Relaxed structures from a DFT study of P on O's site in TiO2 (P42/mnm)

They can include metastable forms and reference structures, such as a clean host or a free molecule. Learned potentials proposed many of the starting structures, and made any amorphous part.

A periodic cell (O127PTi64, charge -1), relaxed in r2SCAN:
192
Lattice="-9.1927 -9.1927 0 9.1927 -9.1927 0 0 -9.1927 11.8124" pbc="T T T"
O -1.402 -15.174 0
O 3.197 -15.052 0.002
O -3.221 -12.379 -0.001
O 1.397 -12.386 -0.001
O -6.026 -10.638 0.002
O -1.424 -10.566 0
O 3.202 -10.595 0
Ti 8.93 -9.249 0.008
Ti -4.913 -9.02 0.001
O -3.233 -7.781 0
O 1.402 -7.806 0.001
O 6.004 -7.8 -0.001
O 3.196 -5.997 0.001
Ti 4.556 -4.575 0.002
Ti -4.531 -4.54 0.008
O 1.383 -3.243 0.001
O -3.767 -10.083 1.449
O -0.917 -17.483 1.486
Ti -2.32 -16.059 1.482
Ti 2.362 -15.816 1.542
O -3.697 -14.683 1.469
O 0.882 -14.654 1.471
O -5.51 -12.906 1.485
O -0.923 -12.86 1.485
O 3.707 -12.881 1.501
Ti -6.962 -11.517 1.485
Ti 2.294 -11.487 1.477
Ti 6.887 -11.512 1.532
Ti -2.38 -11.399 1.464
O -8.378 -10.194 1.527
O 0.894 -10.1 1.477
O 5.502 -10.104 1.471
O -0.897 -8.29 1.47
O 3.703 -8.296 1.471
Ti -2.342 -6.928 1.471
Ti 2.298 -6.9 1.478
O -3.706 -5.499 1.492
O 0.892 -5.513 1.475
O -0.912 -3.717 1.482
O -5.339 -8.107 1.657
O -3.197 -16.985 2.947
O -1.397 -15.183 2.946
Ti -4.591 -13.784 2.947
O -3.212 -12.378 2.948
O -6.016 -10.584 2.941
O -1.425 -10.565 2.943
Ti -4.579 -9.222 2.936
Ti -0.003 -9.187 2.95
O 1.402 -7.803 2.941
O 3.2 -5.996 2.943
Ti 0.084 -18.359 2.967
O 1.404 -16.957 2.974
Ti -0.023 -13.768 2.97
Ti 4.613 -13.75 2.984
O -7.789 -12.428 2.985
O 1.405 -12.394 2.953
O 6.008 -12.399 2.978
O 3.197 -10.588 2.95
O 7.778 -10.592 2.958
Ti 4.602 -9.198 2.953
O -3.133 -7.821 2.995
O -1.4 -5.992 2.951
Ti -0.014 -4.612 2.958
O 3.246 -15.133 3.109
O 0.908 -19.285 4.436
O -0.899 -17.494 4.439
Ti -2.283 -16.102 4.436
O -3.686 -14.687 4.417
O 0.891 -14.682 4.428
O -5.483 -12.879 4.422
O -0.9 -12.875 4.429
O 8.297 -12.893 4.436
Ti -6.875 -11.496 4.431
Ti -2.316 -11.496 4.417
Ti 2.3 -11.486 4.435
O 0.896 -10.102 4.42
O 5.503 -10.098 4.42
O -0.879 -8.284 4.435
O 3.703 -8.295 4.414
Ti -2.286 -6.876 4.424
Ti 2.316 -6.892 4.422
O 0.895 -5.513 4.43
O 3.693 -17.495 4.463
Ti 2.312 -16.125 4.461
O 5.526 -14.672 4.455
O 3.721 -12.864 4.454
Ti 6.937 -11.473 4.453
O -3.683 -10.093 4.466
O -1.384 -19.783 5.917
O 3.196 -19.778 5.91
Ti -4.578 -18.385 5.901
Ti 0.001 -18.376 5.919
O -3.191 -16.982 5.899
O 1.401 -16.995 5.937
O 6 -16.98 5.915
O -5.989 -15.177 5.869
O -1.383 -15.188 5.887
O 3.203 -15.178 5.942
Ti -9.166 -13.81 5.91
Ti -4.584 -13.801 5.894
Ti 0.019 -13.801 5.901
Ti 4.616 -13.796 5.925
O -7.786 -12.392 5.905
O -3.186 -12.385 5.895
O 1.405 -12.392 5.906
O 6.007 -12.388 5.917
O -1.385 -10.589 5.894
O 3.197 -10.588 5.902
Ti -4.586 -9.184 5.904
Ti 0.001 -9.184 5.896
O 1.401 -7.802 5.877
O -1.382 -5.995 5.927
O -3.68 -19.287 7.346
O -5.497 -17.495 7.347
O -0.898 -22.068 7.382
Ti -2.31 -20.683 7.393
Ti 2.302 -20.676 7.378
O 0.896 -19.295 7.393
O -0.878 -17.477 7.378
O 3.703 -17.484 7.399
Ti -6.88 -16.143 7.365
Ti -2.285 -16.071 7.391
Ti 2.309 -16.087 7.395
Ti 6.906 -16.1 7.38
O -8.3 -14.678 7.385
O -3.667 -14.673 7.357
O 0.894 -14.704 7.381
O 5.506 -14.688 7.398
O -5.472 -12.863 7.357
O -0.896 -12.89 7.377
O 3.71 -12.88 7.391
Ti -2.262 -11.463 7.354
Ti 2.317 -11.49 7.383
O -3.691 -10.096 7.391
O 0.908 -10.092 7.378
O -0.899 -8.301 7.375
O -5.947 -15.133 8.701
Ti -0.021 -22.958 8.838
O -7.791 -16.957 8.838
O -3.133 -17.016 8.816
Ti -4.576 -13.75 8.832
O -3.186 -12.398 8.833
O 1.407 -12.429 8.827
O -3.211 -21.571 8.864
O 1.404 -21.582 8.858
O -1.425 -19.758 8.867
O 3.197 -19.779 8.862
Ti -4.577 -18.409 8.877
Ti -0.01 -18.39 8.867
Ti 4.603 -18.39 8.856
O 1.401 -16.994 8.871
O 5.999 -16.986 8.867
O -1.4 -15.183 8.862
O 3.199 -15.188 8.871
O 7.798 -15.181 8.867
Ti -0.013 -13.803 8.854
Ti 4.587 -13.788 8.87
O -1.415 -10.587 8.854
O 3.175 -10.585 8.872
Ti 0.071 -9.168 8.852
O -5.338 -17.297 10.156
O 0.883 -23.844 10.344
O -0.923 -22.052 10.328
O 3.704 -22.075 10.311
Ti 2.301 -20.686 10.335
Ti -2.397 -20.607 10.347
O 0.894 -19.292 10.337
O 5.502 -19.296 10.339
O -0.896 -17.483 10.343
O 3.703 -17.488 10.341
O 8.279 -17.483 10.331
Ti -2.341 -16.112 10.344
Ti 2.292 -16.099 10.34
Ti 6.872 -16.057 10.331
Ti -6.826 -15.801 10.27
O -3.707 -14.694 10.318
O 0.892 -14.706 10.336
O 5.496 -14.684 10.345
O -0.911 -12.907 10.328
O 3.684 -12.905 10.331
Ti -2.307 -11.512 10.281
Ti 2.225 -11.511 10.325
O 0.815 -10.201 10.283
O -3.769 -19.276 10.363
Ti -0.101 -22.88 11.811
O 5.978 -21.588 11.808
Ti -0.002 -18.381 11.81
Ti 4.6 -18.39 11.81
P -7.356 -17.467 11.805
O -1.414 -15.203 11.81
Ti -0.028 -13.829 11.811
O -1.429 -10.705 11.811

A periodic cell (O127PTi64, charge +1), relaxed in r2SCAN:
192
Lattice="-9.1927 -9.1927 0 9.1927 -9.1927 0 0 -9.1927 11.8124" pbc="T T T"
O -1.413 -15.174 0.004
O 3.157 -15.223 0.04
Ti -4.613 -13.779 0.031
Ti -0.082 -13.738 0.005
O -3.218 -12.385 0.007
O 1.392 -12.392 0.003
O -5.95 -10.686 0.035
O -1.411 -10.579 0.002
Ti 4.59 -9.2 0.001
O -3.23 -7.783 0.002
O 1.402 -7.8 -0.001
O 6.025 -7.813 0.014
O 3.204 -5.997 0
Ti 8.843 -9.151 0.12
Ti -2.357 -16.028 1.506
O -3.705 -14.668 1.479
O 0.881 -14.728 1.456
O -5.526 -12.915 1.487
O -0.905 -12.874 1.489
O 3.696 -12.906 1.475
Ti -6.97 -11.495 1.487
Ti 2.294 -11.498 1.469
Ti 6.875 -11.519 1.511
Ti -2.365 -11.415 1.475
O -8.371 -10.13 1.502
O -3.738 -10.076 1.463
O 0.9 -10.099 1.472
O 5.511 -10.11 1.469
O -0.9 -8.294 1.466
O 3.703 -8.299 1.467
Ti -2.329 -6.926 1.468
Ti 2.294 -6.899 1.484
O -3.715 -5.511 1.486
O 0.904 -5.496 1.469
O -0.916 -3.718 1.478
O -0.91 -17.421 1.577
O -5.446 -8.187 1.6
Ti 2.369 -15.938 1.658
O 1.41 -12.407 2.949
O -6.018 -10.586 2.944
O -1.411 -10.573 2.946
O 3.203 -10.598 2.946
O 7.792 -10.602 2.947
Ti -4.571 -9.232 2.943
Ti -0.006 -9.187 2.921
O 1.4 -7.797 2.936
O -1.406 -5.996 2.949
O 3.207 -5.994 2.942
Ti 0.072 -18.41 3.017
O -3.203 -16.974 2.955
O 1.428 -16.992 2.967
O -1.41 -15.166 2.96
O 3.184 -15.132 3.03
Ti -4.617 -13.762 2.973
Ti -0.008 -13.787 2.954
Ti 4.656 -13.753 2.954
O -7.799 -12.405 2.979
O -3.206 -12.378 2.951
O 5.998 -12.401 2.967
Ti 4.601 -9.204 2.954
O -3.17 -7.812 2.974
Ti -0.016 -4.606 2.955
O -0.892 -17.493 4.448
Ti -2.279 -16.094 4.445
O -3.684 -14.674 4.422
O 0.901 -14.698 4.435
O 5.489 -14.69 4.433
O -5.479 -12.868 4.433
O -0.886 -12.881 4.426
O 3.705 -12.879 4.431
O 8.292 -12.891 4.426
Ti -6.87 -11.496 4.44
Ti -2.298 -11.508 4.422
Ti 2.304 -11.501 4.422
O 0.903 -10.1 4.409
O 5.511 -10.1 4.411
O -0.885 -8.29 4.428
O 3.702 -8.3 4.409
Ti -2.288 -6.888 4.421
Ti 2.319 -6.882 4.413
O 0.895 -5.507 4.423
O 0.913 -19.285 4.459
O 3.701 -17.482 4.456
Ti 2.282 -16.139 4.54
Ti 6.939 -11.476 4.459
O -3.689 -10.097 4.454
Ti 0.04 -9.201 5.841
O -1.384 -19.791 5.913
O 3.202 -19.775 5.914
Ti -4.569 -18.37 5.893
Ti -0.022 -18.39 5.948
Ti 4.601 -18.378 5.905
O -3.19 -16.973 5.902
O 1.396 -16.995 5.948
O 6.002 -16.981 5.914
O -5.982 -15.172 5.856
O -1.371 -15.185 5.894
O 3.2 -15.188 5.927
O 7.791 -15.18 5.91
Ti -9.157 -13.81 5.908
Ti -4.575 -13.81 5.902
Ti 0.031 -13.789 5.905
Ti 4.581 -13.761 5.89
O -7.784 -12.39 5.906
O -3.167 -12.375 5.912
O 1.403 -12.378 5.91
O 5.995 -12.396 5.904
O -1.37 -10.58 5.897
O 3.199 -10.591 5.899
O 1.402 -7.801 5.861
O -3.662 -19.293 7.325
O -5.493 -17.507 7.34
Ti -6.871 -16.151 7.346
O -0.906 -22.072 7.376
Ti -2.312 -20.694 7.401
Ti 2.303 -20.681 7.386
O 0.9 -19.292 7.399
O -0.877 -17.478 7.385
O 3.703 -17.487 7.398
Ti -2.271 -16.059 7.396
Ti 2.315 -16.078 7.444
Ti 6.869 -16.058 7.369
O -8.304 -14.675 7.371
O -3.654 -14.663 7.363
O 0.919 -14.675 7.398
O 5.496 -14.681 7.38
O -5.462 -12.857 7.36
O -0.89 -12.883 7.381
O 3.684 -12.895 7.392
Ti -2.244 -11.45 7.351
Ti 2.31 -11.44 7.379
O -3.665 -10.084 7.397
O 0.914 -10.051 7.397
O -0.896 -8.275 7.366
O -5.929 -15.126 8.659
Ti -0.04 -22.963 8.83
O -3.118 -17.017 8.811
O -7.807 -16.907 8.802
Ti 4.616 -13.797 8.835
Ti -4.547 -13.724 8.824
O -3.178 -12.371 8.838
Ti -0.028 -9.072 8.772
O -3.215 -21.577 8.863
O 1.4 -21.586 8.855
O -1.42 -19.771 8.865
O 3.21 -19.793 8.871
Ti -4.534 -18.418 8.856
Ti -0.009 -18.391 8.874
Ti 4.607 -18.393 8.86
O 1.401 -16.99 8.873
O 5.998 -16.978 8.859
O -1.392 -15.177 8.868
O 3.215 -15.19 8.875
O 7.79 -15.18 8.862
Ti -0.019 -13.792 8.864
O 1.354 -12.324 8.889
O -1.326 -10.585 8.897
O 3.22 -10.608 8.861
O -5.325 -17.323 10.129
Ti -6.79 -15.747 10.2
O 0.887 -23.852 10.343
O -0.923 -22.064 10.332
O 3.665 -22.137 10.322
Ti 2.282 -20.695 10.331
O 0.898 -19.295 10.337
O 5.518 -19.291 10.337
O -0.898 -17.489 10.344
O 3.708 -17.488 10.344
O 8.287 -17.474 10.339
Ti -2.346 -16.11 10.348
Ti 6.854 -16.055 10.338
O -3.723 -14.711 10.315
O 0.912 -14.685 10.335
O 5.49 -14.684 10.344
O -0.925 -12.917 10.338
O 3.693 -12.913 10.33
Ti 2.357 -11.599 10.323
Ti -2.305 -11.505 10.303
Ti -2.356 -20.629 10.359
O -3.738 -19.283 10.357
Ti 2.298 -16.091 10.359
O 1.182 -9.791 10.474
P -7.336 -17.755 11.357
O 3.209 -19.802 11.805
Ti -0.003 -18.386 11.802
Ti -4.853 -18.265 11.792
O -1.411 -15.205 11.807
Ti -4.574 -13.765 11.807
Ti -0.024 -13.816 11.811
O -3.224 -12.415 11.803
O 1.356 -12.373 11.786
O -1.403 -10.689 11.807

A periodic cell (O127PTi64, charge +3), relaxed in r2SCAN:
192
Lattice="-9.1927 -9.1927 0 9.1927 -9.1927 0 0 -9.1927 11.8124" pbc="T T T"
O -1.489 -15.149 0.023
Ti -0.159 -13.782 0.031
O -3.214 -12.382 0.019
O -5.953 -10.607 0.012
O -1.436 -10.564 0.011
O 3.198 -10.624 0.021
O 7.794 -10.595 0.011
Ti -0.01 -9.202 0.044
Ti 4.607 -9.212 0.007
O -3.167 -7.825 0.014
O 1.403 -7.824 0.011
O 6.011 -7.837 0.001
O -1.382 -6.007 0.009
O 3.199 -6.011 0.008
Ti -4.373 -4.554 0.043
Ti 0.013 -4.597 0
O -3.142 -3.204 0.004
O 1.394 -3.176 0.004
Ti -4.482 -9.275 0.098
O -0.819 -17.432 1.444
O 0.863 -14.779 1.442
O -8.242 -10.025 1.445
Ti -2.314 -16.119 1.508
O -3.707 -14.713 1.476
O -5.499 -12.897 1.48
O -0.884 -12.865 1.52
O 3.734 -12.938 1.454
Ti 2.294 -11.61 1.487
Ti -6.876 -11.486 1.474
Ti -2.273 -11.502 1.5
O 0.893 -10.172 1.454
O -3.686 -10.103 1.545
O 5.506 -10.125 1.471
O -5.499 -8.299 1.477
O -0.873 -8.312 1.491
O 3.71 -8.315 1.475
Ti -2.258 -6.919 1.486
Ti 2.295 -6.912 1.502
O -3.664 -5.526 1.5
O 0.908 -5.498 1.479
O -0.898 -3.696 1.478
Ti 6.888 -11.523 1.555
Ti 2.287 -16.074 1.669
Ti -4.587 -13.817 2.924
O 1.423 -12.455 2.95
O -3.191 -12.407 2.948
O 3.203 -10.643 2.922
O 7.807 -10.583 2.945
Ti 4.589 -9.242 2.937
O 1.412 -7.82 2.948
Ti 0.004 -4.591 2.943
Ti -0.003 -18.387 2.954
O -3.18 -17.026 2.953
O 1.413 -17 3.013
O -1.397 -15.206 2.955
O 3.224 -15.197 2.989
Ti 0.014 -13.849 2.994
Ti 4.61 -13.798 2.997
O -7.796 -12.383 2.95
O 6.005 -12.397 2.968
O -5.997 -10.589 2.968
O -1.392 -10.599 2.963
Ti -4.63 -9.158 3.01
Ti 0.039 -9.24 2.975
O -3.196 -7.802 2.96
O -1.386 -6.003 2.959
O 3.2 -6.003 2.951
O 0.905 -19.306 4.427
O -0.873 -17.504 4.437
Ti -2.285 -16.113 4.448
O -3.677 -14.703 4.413
O 0.913 -14.715 4.446
O 5.505 -14.694 4.444
O -5.476 -12.885 4.415
O -0.883 -12.917 4.424
O 3.707 -12.905 4.433
O 8.295 -12.884 4.434
Ti -6.884 -11.509 4.418
Ti -2.318 -11.52 4.414
Ti 2.317 -11.498 4.447
O -3.707 -10.108 4.441
O 0.922 -10.113 4.433
O 5.493 -10.105 4.43
O -0.883 -8.306 4.418
O 3.697 -8.307 4.413
Ti -2.282 -6.912 4.419
Ti 2.316 -6.89 4.442
O 0.896 -5.503 4.422
O 3.692 -17.495 4.47
Ti 6.914 -11.497 4.486
Ti 2.299 -16.104 4.561
Ti -4.602 -13.8 5.85
O -1.416 -19.768 5.918
O 3.189 -19.813 5.936
Ti 0.038 -18.451 5.909
O -3.176 -17.014 5.908
O 1.409 -17.019 5.947
O -5.986 -15.166 5.871
O -1.37 -15.217 5.908
O 3.201 -15.197 5.942
O 7.783 -15.195 5.913
Ti 0.003 -13.787 5.928
Ti 4.603 -13.792 5.937
O -7.769 -12.436 5.915
O -3.156 -12.394 5.908
O 1.414 -12.406 5.905
O 5.985 -12.379 5.916
O -1.381 -10.585 5.875
O 3.206 -10.598 5.906
Ti -4.584 -9.239 5.94
Ti 0.018 -9.17 5.914
Ti 4.581 -9.172 5.869
O -3.204 -7.814 5.9
O 1.404 -7.789 5.892
Ti 0.022 -4.638 5.887
O -3.626 -14.709 7.326
Ti -2.219 -11.442 7.322
O -0.918 -22.027 7.351
Ti 2.36 -20.79 7.372
Ti -2.336 -20.661 7.417
O 0.889 -19.368 7.413
O -3.726 -19.268 7.404
O -0.87 -17.514 7.385
O 3.706 -17.506 7.405
O -5.478 -17.447 7.371
Ti -6.939 -16.072 7.406
Ti -2.234 -16.138 7.385
Ti 6.874 -16.126 7.352
O -8.356 -14.695 7.403
O 0.914 -14.699 7.399
O 5.481 -14.704 7.388
O -5.393 -12.858 7.366
O -0.876 -12.888 7.388
O 3.693 -12.892 7.395
Ti 2.277 -11.483 7.395
O -3.679 -10.108 7.398
O 0.888 -10.117 7.364
O -0.912 -8.296 7.375
Ti 2.304 -16.103 7.462
O -7.775 -17.042 8.715
O -5.941 -15.009 8.729
Ti -0.22 -22.942 8.822
Ti -4.607 -18.367 8.796
Ti 0.005 -18.42 8.842
O 7.713 -15.164 8.843
Ti -4.333 -13.809 8.773
O -3.129 -12.376 8.846
O -3.214 -21.578 8.863
O -1.436 -19.76 8.867
O 3.187 -19.811 8.855
Ti 4.607 -18.39 8.872
O -3.2 -16.99 8.868
O 1.404 -17.02 8.882
O 6 -17.019 8.882
O -1.378 -15.205 8.861
O 3.2 -15.205 8.886
Ti 0.025 -13.798 8.872
Ti 4.588 -13.794 8.864
O 1.404 -12.379 8.881
O -1.368 -10.576 8.865
O 3.19 -10.554 8.867
Ti 0.1 -9.093 8.867
O 1.532 -21.84 8.975
Ti 2.362 -23.456 10.164
O 0.59 -23.917 10.346
O 3.767 -22.123 10.342
O -0.955 -22 10.346
O 0.884 -19.344 10.343
O 5.501 -19.321 10.345
O -3.737 -19.249 10.331
O -0.877 -17.507 10.34
O 3.696 -17.518 10.349
Ti -2.245 -16.138 10.342
Ti 6.865 -16.113 10.347
O -3.652 -14.715 10.335
O 0.91 -14.697 10.347
O 5.483 -14.701 10.342
O -0.889 -12.889 10.342
O 3.695 -12.891 10.341
Ti -2.241 -11.456 10.255
Ti 2.323 -11.48 10.349
Ti -2.356 -20.64 10.361
Ti 2.309 -20.544 10.356
O 8.361 -17.421 10.373
Ti 2.299 -16.106 10.381
O 0.956 -10.022 10.378
O -5.535 -17.426 10.459
P -6.729 -16.533 10.95
O 1.501 -21.779 11.723
O 3.159 -24.389 11.777
Ti 4.591 -13.796 11.807
Ti -0.123 -9.325 11.807

A periodic cell (O127PTi64, atomic moments summing to 0.6 μB), relaxed in r2SCAN:
192
Lattice="-9.1927 -9.1927 0 9.1927 -9.1927 0 0 -9.1927 11.8124" pbc="T T T"
O -1.388 -15.196 0.003
O 3.223 -15.099 0.006
Ti -0.034 -13.757 -0.001
O -3.202 -12.387 -0.001
O 1.401 -12.395 0.002
O -1.4 -10.588 0
O 3.208 -10.613 0.001
O -6.075 -10.503 0
Ti 8.756 -9.26 0.015
Ti 0.002 -9.194 0.002
Ti 4.593 -9.204 0.005
Ti -4.571 -9.14 0.006
O -3.172 -7.801 0.003
O 1.4 -7.801 0.001
O 5.991 -7.797 0.002
O -1.404 -5.994 0
O 3.193 -5.989 0.001
Ti -0.01 -4.599 0.001
Ti -4.517 -4.547 0.006
Ti 4.526 -4.527 0
O 1.387 -3.205 0.001
O -1.455 -1.59 0
O -0.988 -17.506 1.521
Ti -2.357 -16.027 1.486
O -3.713 -14.668 1.466
O 0.927 -14.672 1.482
O -5.512 -12.859 1.477
O -0.901 -12.892 1.475
O 3.692 -12.91 1.509
Ti -2.31 -11.472 1.469
Ti 2.303 -11.502 1.487
Ti -6.974 -11.434 1.471
O -8.412 -10.166 1.509
O -3.714 -10.101 1.468
O 0.903 -10.101 1.474
O 5.5 -10.106 1.477
O -0.895 -8.294 1.476
O 3.695 -8.303 1.473
O -5.405 -8.207 1.506
Ti -2.283 -6.893 1.493
Ti 2.293 -6.899 1.477
O -3.701 -5.508 1.494
O 0.897 -5.501 1.473
O -0.923 -3.728 1.489
Ti 2.44 -15.835 1.56
Ti 6.862 -11.533 1.552
O -1.399 -15.187 2.946
Ti -4.618 -13.774 2.946
O -3.202 -12.389 2.94
O -6.028 -10.56 2.939
O -1.402 -10.591 2.942
Ti -4.617 -9.176 2.948
O 1.399 -7.799 2.94
O 3.198 -5.991 2.94
Ti 0.078 -18.346 2.971
O -3.222 -16.973 2.955
O 1.404 -16.973 2.982
Ti -0.01 -13.781 2.983
Ti 4.62 -13.765 2.991
O -7.797 -12.401 2.965
O 1.398 -12.397 2.96
O 5.993 -12.41 2.993
O 3.2 -10.598 2.954
O 7.765 -10.611 2.96
Ti 0.009 -9.202 2.953
Ti 4.594 -9.191 2.96
O -3.181 -7.799 2.972
O -1.393 -6.001 2.961
Ti 0.014 -4.596 2.953
O 3.267 -15.168 3.128
O 0.891 -19.288 4.438
O -0.912 -17.493 4.443
O 3.691 -17.5 4.447
Ti -2.295 -16.101 4.431
O -3.693 -14.678 4.41
O 0.895 -14.693 4.435
O -5.493 -12.871 4.417
O -0.901 -12.889 4.428
O 8.293 -12.895 4.436
Ti -6.89 -11.495 4.43
Ti -2.329 -11.496 4.41
Ti 2.301 -11.495 4.439
O -3.694 -10.094 4.43
O 0.898 -10.1 4.425
O 5.499 -10.099 4.431
O -0.897 -8.298 4.428
O 3.694 -8.303 4.426
Ti -2.297 -6.898 4.435
Ti 2.313 -6.89 4.421
O 0.896 -5.505 4.43
Ti 2.279 -16.123 4.474
O 5.527 -14.676 4.465
O 3.71 -12.875 4.455
Ti 6.939 -11.464 4.461
O -1.393 -19.787 5.925
O 3.193 -19.781 5.905
Ti -0.012 -18.381 5.923
O -3.203 -16.987 5.901
O 1.396 -17 5.942
O 5.991 -16.987 5.913
O -5.991 -15.186 5.865
O -1.393 -15.194 5.896
O 3.2 -15.189 5.945
Ti -4.59 -13.807 5.89
Ti -0.002 -13.801 5.916
Ti 4.61 -13.8 5.926
O -7.794 -12.392 5.902
O -3.196 -12.386 5.889
O 1.399 -12.393 5.911
O 5.998 -12.389 5.924
O -1.394 -10.592 5.886
O 3.194 -10.592 5.911
Ti -4.589 -9.202 5.909
Ti -0.008 -9.188 5.897
Ti 4.606 -9.207 5.909
O 1.393 -7.806 5.872
O -1.39 -6.001 5.92
Ti 0.004 -4.607 5.903
O -3.668 -14.675 7.349
Ti -2.26 -11.462 7.343
O -0.899 -22.083 7.388
Ti -2.322 -20.693 7.399
Ti 2.294 -20.683 7.377
O -3.693 -19.289 7.384
O 0.897 -19.292 7.39
O -5.501 -17.501 7.367
O -0.898 -17.49 7.386
O 3.697 -17.494 7.391
Ti -6.912 -16.136 7.352
Ti -2.306 -16.088 7.382
Ti 2.313 -16.087 7.405
Ti 6.899 -16.097 7.385
O -8.296 -14.692 7.379
O 0.896 -14.701 7.382
O 5.5 -14.683 7.404
O -5.482 -12.871 7.358
O -0.9 -12.894 7.378
O 3.699 -12.875 7.396
Ti 2.295 -11.495 7.385
O -3.695 -10.098 7.384
O 0.891 -10.096 7.378
O -0.912 -8.303 7.373
O -5.929 -15.164 8.68
Ti -0.006 -22.983 8.835
O -7.789 -16.972 8.826
O -3.181 -16.993 8.843
Ti -4.576 -13.752 8.826
O -3.199 -12.409 8.822
O 1.398 -12.406 8.847
O -3.2 -21.584 8.871
O 1.399 -21.587 8.854
O -1.403 -19.784 8.87
O 3.2 -19.789 8.862
Ti -4.618 -18.382 8.871
Ti 0.001 -18.389 8.867
Ti 4.592 -18.39 8.861
O 1.399 -16.993 8.874
O 5.976 -16.975 8.861
O -1.396 -15.194 8.855
O 3.198 -15.184 8.875
O 7.798 -15.189 8.87
Ti 0.013 -13.792 8.86
Ti 4.571 -13.773 8.869
O -1.426 -10.606 8.85
O 3.166 -10.562 8.875
Ti 0.067 -9.155 8.855
O 0.933 -23.864 10.335
O -0.9 -22.084 10.34
O 3.688 -22.105 10.307
Ti -2.31 -20.668 10.339
Ti 2.296 -20.696 10.333
O -3.715 -19.294 10.346
O 0.902 -19.293 10.34
O 5.502 -19.298 10.338
O -0.896 -17.487 10.339
O 3.696 -17.496 10.343
O 8.208 -17.509 10.303
O -5.403 -17.399 10.307
Ti -2.296 -16.082 10.321
Ti 2.296 -16.092 10.347
Ti 6.831 -16.035 10.332
Ti -6.732 -15.829 10.26
O -3.707 -14.704 10.319
O 0.896 -14.695 10.341
O 5.48 -14.671 10.348
O -0.92 -12.92 10.322
O 3.683 -12.862 10.336
Ti -2.323 -11.529 10.26
Ti 2.214 -11.435 10.344
O 0.784 -10.174 10.3
O 5.951 -21.596 11.81
P -7.664 -17.29 11.805
